Relaxed structures: CSi3

One point defect at a time was put into CSi3: Si vacancy (next to 2 C); Si vacancy (next to 4 Si); C interstitial. The perfect cell has 32 atoms. Its lattice was held, and the atoms relaxed.

A neutral Si vacancy (next to 4 Si) in CSi3 (P-4m2), 32-atom cell, relaxed in PBEsol (VASP):
{"group": "I-42m", "cell": {"a": 9.652, "c": 10.013}, "sites": [["C", "16j", 0.0025, 0.2486, 0.2567], ["Si", "2b", 0, 0, 0.5], ["Si", "4c", 0, 0.5, 0], ["Si", "8i", 0.0941, 0.0941, 0.8395], ["Si", "8i", 0.1361, 0.1361, 0.361], ["Si", "8i", 0.2247, 0.2247, 0.9981], ["Si", "16j", 0.1244, 0.3718, 0.1503]]}

A neutral C interstitial in CSi3 (P-4m2), 32-atom cell, relaxed in PBEsol (VASP):
{"group": "I222", "cell": {"a": 9.652, "b": 9.652, "c": 10.013}, "sites": [["C", "2b", 0, 0.5, 0.5], ["C", "2c", 0, 0, 0.5], ["C", "2d", 0, 0.5, 0], ["C", "4e", 0.0724, 0, 0], ["C", "8k", 0.2285, 0.2333, 0.4974], ["Si", "8k", 0.0003, 0.2438, 0.2369], ["Si", "8k", 0.1157, 0.1165, 0.6057], ["Si", "8k", 0.1166, 0.3696, 0.3956], ["Si", "8k", 0.1286, 0.3781, 0.9016], ["Si", "8k", 0.1555, 0.1448, 0.0928], ["Si", "8k", 0.247, 0.5, 0.2542]]}
